Relaxed structures: SnGeSeTe

Films of SnGeSeTe with (11-20) faces were cut to different thicknesses. Each has the bulk's composition, and bare surfaces. The in-plane lattice was held at the bulk's, and all atoms relaxed.

SnGeSeTe (R3m), relaxed in PBEsol (GPAW):
{"group": "R3m", "cell": {"a": 4.175, "c": 20.846}, "sites": [["Ge", "3a", 0, 0, 0.2498], ["Se", "3a", 0, 0, 0.5002], ["Sn", "3a", 0, 0, 0.7604], ["Te", "3a", 0, 0, 0.9896]]}
